Relaxed structures: TiV3C2P2

In TiV3C2P2, one P atom in 8 (next to 3 Ti and 3 V) was replaced by S, As or Se. All runs used one cell of 32 atoms, in which the atoms and the lattice relaxed.

TiV3C2P2 (P3m1), relaxed in HSE06:
{"group": "P3m1", "cell": {"a": 3.06, "c": 10.934}, "sites": [["C", "1c", "2/3", "1/3", 0.1053], ["C", "1c", "2/3", "1/3", 0.5946], ["P", "1a", 0, 0, 0.3501], ["P", "1b", "1/3", "2/3", 0.8384], ["Ti", "1a", 0, 0, 0.0006], ["V", "1a", 0, 0, 0.6913], ["V", "1b", "1/3", "2/3", 0.2032], ["V", "1b", "1/3", "2/3", 0.4993]]}

S substituting for P (next to 3 Ti and 3 V) in TiV3C2P2 (P3m1), 1 in 8, relaxed in r2SCAN:
{"group": "P3m1", "cell": {"a": 6.202, "c": 10.932}, "sites": [["C", "1c", "2/3", "1/3", 0.1041], ["C", "1c", "2/3", "1/3", 0.5956], ["C", "3d", 0.1667, 0.3334, 0.5953], ["C", "3d", 0.1669, 0.3338, 0.1042], ["P", "1b", "1/3", "2/3", 0.3507], ["P", "3d", 0.3332, 0.1666, 0.3499], ["P", "3d", 0.5005, 0.0009, 0.8394], ["S", "1a", 0, 0, 0.8416], ["Ti", "1b", "1/3", "2/3", 0.9992], ["Ti", "3d", 0.3327, 0.1664, 0.9997], ["V", "1a", 0, 0, 0.203], ["V", "1a", 0, 0, 0.5003], ["V", "1b", "1/3", "2/3", 0.6925], ["V", "3d", 0.3371, 0.1686, 0.6911], ["V", "3d", 0.5002, 0.0004, 0.4997], ["V", "3d", 0.5003, 0.0007, 0.2023]]}

S substituting for P (next to 3 Ti and 3 V) in TiV3C2P2 (P3m1), 1 in 8, relaxed in PBEsol:
{"group": "P3m1", "cell": {"a": 6.133, "c": 10.91}, "sites": [["C", "1c", "2/3", "1/3", 0.1042], ["C", "1c", "2/3", "1/3", 0.5962], ["C", "3d", 0.1668, 0.3336, 0.5953], ["C", "3d", 0.1669, 0.3338, 0.1045], ["P", "1b", "1/3", "2/3", 0.3506], ["P", "3d", 0.3333, 0.1666, 0.35], ["P", "3d", 0.5003, 0.0007, 0.8396], ["S", "1a", 0, 0, 0.8412], ["Ti", "1b", "1/3", "2/3", 0.9993], ["Ti", "3d", 0.3323, 0.1662, 0.9994], ["V", "1a", 0, 0, 0.2023], ["V", "1a", 0, 0, 0.5001], ["V", "1b", "1/3", "2/3", 0.6924], ["V", "3d", 0.335, 0.1675, 0.6914], ["V", "3d", 0.5003, 0.0006, 0.2018], ["V", "3d", 0.5003, 0.0006, 0.5]]}

S substituting for P (next to 3 Ti and 3 V) in TiV3C2P2 (P3m1), 1 in 8, relaxed in HSE06:
{"group": "P3m1", "cell": {"a": 6.139, "c": 10.874}, "sites": [["C", "1c", "2/3", "1/3", 0.1047], ["C", "1c", "2/3", "1/3", 0.5954], ["C", "3d", 0.1668, 0.3336, 0.595], ["C", "3d", 0.1669, 0.3338, 0.1047], ["P", "1b", "1/3", "2/3", 0.3509], ["P", "3d", 0.3333, 0.1666, 0.3499], ["P", "3d", 0.5006, 0.0011, 0.8388], ["S", "1a", 0, 0, 0.8409], ["Ti", "1b", "1/3", "2/3", 0.9995], ["Ti", "3d", 0.3325, 0.1663, 0.0001], ["V", "1a", 0, 0, 0.2032], ["V", "1a", 0, 0, 0.5005], ["V", "1b", "1/3", "2/3", 0.6921], ["V", "3d", 0.3368, 0.1684, 0.6907], ["V", "3d", 0.5004, 0.0008, 0.2023], ["V", "3d", 0.5006, 0.0011, 0.5]]}

As substituting for P (next to 3 Ti and 3 V) in TiV3C2P2 (P3m1), 1 in 8, relaxed in r2SCAN:
{"group": "P3m1", "cell": {"a": 6.196, "c": 11.028}, "sites": [["As", "1a", 0, 0, 0.8396], ["C", "1c", "2/3", "1/3", 0.1072], ["C", "1c", "2/3", "1/3", 0.5919], ["C", "3d", 0.1667, 0.3335, 0.5944], ["C", "3d", 0.167, 0.3339, 0.1056], ["P", "1b", "1/3", "2/3", 0.3503], ["P", "3d", 0.3327, 0.1664, 0.3501], ["P", "3d", 0.5007, 0.0013, 0.8387], ["Ti", "1b", "1/3", "2/3", 0.0004], ["Ti", "3d", 0.3367, 0.1684, 0.0032], ["V", "1a", 0, 0, 0.2037], ["V", "1a", 0, 0, 0.4993], ["V", "1b", "1/3", "2/3", 0.6911], ["V", "3d", 0.0008, 0.5004, 0.498], ["V", "3d", 0.0011, 0.5006, 0.2039], ["V", "3d", 0.3404, 0.1702, 0.689]]}

As substituting for P (next to 3 Ti and 3 V) in TiV3C2P2 (P3m1), 1 in 8, relaxed in PBEsol:
{"group": "P3m1", "cell": {"a": 6.129, "c": 11.013}, "sites": [["As", "1a", 0, 0, 0.8397], ["C", "1c", "2/3", "1/3", 0.1077], ["C", "1c", "2/3", "1/3", 0.5917], ["C", "3d", 0.1667, 0.3335, 0.5945], ["C", "3d", 0.1669, 0.3339, 0.106], ["P", "1b", "1/3", "2/3", 0.3503], ["P", "3d", 0.3328, 0.1664, 0.3502], ["P", "3d", 0.5007, 0.0015, 0.8389], ["Ti", "1b", "1/3", "2/3", 0.0004], ["Ti", "3d", 0.3368, 0.1684, 0.0033], ["V", "1a", 0, 0, 0.203], ["V", "1a", 0, 0, 0.4994], ["V", "1b", "1/3", "2/3", 0.691], ["V", "3d", 0.0012, 0.5006, 0.4981], ["V", "3d", 0.0012, 0.5006, 0.2033], ["V", "3d", 0.3403, 0.1701, 0.6886]]}

As substituting for P (next to 3 Ti and 3 V) in TiV3C2P2 (P3m1), 1 in 8, relaxed in HSE06:
{"group": "P3m1", "cell": {"a": 6.131, "c": 10.981}, "sites": [["As", "1a", 0, 0, 0.839], ["C", "1c", "2/3", "1/3", 0.1077], ["C", "1c", "2/3", "1/3", 0.5918], ["C", "3d", 0.1667, 0.3334, 0.5942], ["C", "3d", 0.167, 0.3339, 0.1062], ["P", "1b", "1/3", "2/3", 0.3504], ["P", "3d", 0.3333, 0.1666, 0.3502], ["P", "3d", 0.5007, 0.0014, 0.838], ["Ti", "1b", "1/3", "2/3", 0.0008], ["Ti", "3d", 0.3366, 0.1683, 0.0036], ["V", "1a", 0, 0, 0.2039], ["V", "1a", 0, 0, 0.4992], ["V", "1b", "1/3", "2/3", 0.6908], ["V", "3d", 0.0005, 0.5003, 0.4982], ["V", "3d", 0.001, 0.5005, 0.2039], ["V", "3d", 0.3404, 0.1702, 0.6886]]}

Se substituting for P (next to 3 Ti and 3 V) in TiV3C2P2 (P3m1), 1 in 8, relaxed in r2SCAN:
{"group": "P3m1", "cell": {"a": 6.216, "c": 10.987}, "sites": [["C", "1c", "2/3", "1/3", 0.1071], ["C", "1c", "2/3", "1/3", 0.5913], ["C", "3d", 0.1668, 0.3336, 0.5948], ["C", "3d", 0.1672, 0.3344, 0.1052], ["P", "1b", "1/3", "2/3", 0.3507], ["P", "3d", 0.3326, 0.1663, 0.35], ["P", "3d", 0.5012, 0.0025, 0.8391], ["Se", "1a", 0, 0, 0.8406], ["Ti", "1b", "1/3", "2/3", 0.9994], ["Ti", "3d", 0.3369, 0.1685, 0.0033], ["V", "1a", 0, 0, 0.2038], ["V", "1a", 0, 0, 0.5003], ["V", "1b", "1/3", "2/3", 0.6918], ["V", "3d", 0.0008, 0.5004, 0.4984], ["V", "3d", 0.001, 0.5005, 0.2033], ["V", "3d", 0.3449, 0.1725, 0.6882]]}

Se substituting for P (next to 3 Ti and 3 V) in TiV3C2P2 (P3m1), 1 in 8, relaxed in PBEsol:
{"group": "P3m1", "cell": {"a": 6.147, "c": 10.969}, "sites": [["C", "1c", "2/3", "1/3", 0.1075], ["C", "1c", "2/3", "1/3", 0.5913], ["C", "3d", 0.1669, 0.3338, 0.5949], ["C", "3d", 0.1672, 0.3344, 0.1056], ["P", "1b", "1/3", "2/3", 0.3505], ["P", "3d", 0.3326, 0.1663, 0.3501], ["P", "3d", 0.5012, 0.0024, 0.8393], ["Se", "1a", 0, 0, 0.8403], ["Ti", "1b", "1/3", "2/3", 0.9996], ["Ti", "3d", 0.3367, 0.1684, 0.0031], ["V", "1a", 0, 0, 0.2031], ["V", "1a", 0, 0, 0.5002], ["V", "1b", "1/3", "2/3", 0.6916], ["V", "3d", 0.0011, 0.5006, 0.4985], ["V", "3d", 0.0012, 0.5006, 0.2029], ["V", "3d", 0.3436, 0.1718, 0.6882]]}

Se substituting for P (next to 3 Ti and 3 V) in TiV3C2P2 (P3m1), 1 in 8, relaxed in HSE06:
{"group": "P3m1", "cell": {"a": 6.152, "c": 10.935}, "sites": [["C", "1c", "2/3", "1/3", 0.1077], ["C", "1c", "2/3", "1/3", 0.5908], ["C", "3d", 0.1669, 0.3337, 0.5945], ["C", "3d", 0.1673, 0.3345, 0.1058], ["P", "1b", "1/3", "2/3", 0.351], ["P", "3d", 0.3326, 0.1663, 0.35], ["P", "3d", 0.5013, 0.0026, 0.8384], ["Se", "1a", 0, 0, 0.8398], ["Ti", "1b", "1/3", "2/3", 0.9998], ["Ti", "3d", 0.3365, 0.1683, 0.0038], ["V", "1a", 0, 0, 0.2042], ["V", "1a", 0, 0, 0.5005], ["V", "1b", "1/3", "2/3", 0.6911], ["V", "3d", 0.0001, 0.5, 0.4985], ["V", "3d", 0.0008, 0.5004, 0.2034], ["V", "3d", 0.345, 0.1725, 0.6878]]}
